Relaxed structures: GaAlNBi

In GaAlNBi, every N atom was replaced by P or As. Each began in the structure of GaAlNBi, and the atoms and the lattice relaxed within its symmetry.

GaAlNBi (Pmn21), unstable to distortion according to a learned potential, relaxed in r2SCAN+rVV10 (VASP):
{"group": "Pmn2_1", "cell": {"a": 3.196, "b": 9.443, "c": 5.261}, "sites": [["Al", "2a", 0, 0.2636, 0.5611], ["Bi", "2a", 0, 0.1487, 0.0672], ["Ga", "2a", 0, 0.4443, 0.9994], ["N", "2a", 0, 0.4594, 0.6222]]}

GaAlPBi (Pmn21), relaxed in rev-vdW-DF2 (VASP):
{"group": "Pmn2_1", "cell": {"a": 4.159, "b": 7.314, "c": 6.829}, "sites": [["Al", "2a", 0, 0.1216, 0.5278], ["Bi", "2a", 0, 0.0923, 0.1322], ["Ga", "2a", 0, 0.4375, 0.974], ["P", "2a", 0, 0.4347, 0.616]]}

GaAlAsBi (Pmn21), relaxed in rev-vdW-DF2 (VASP):
{"group": "Pmn2_1", "cell": {"a": 4.258, "b": 7.432, "c": 7.006}, "sites": [["Al", "2a", 0, 0.1099, 0.5197], ["As", "2a", 0, 0.4293, 0.6186], ["Bi", "2a", 0, 0.0905, 0.1308], ["Ga", "2a", 0, 0.4323, 0.9808]]}
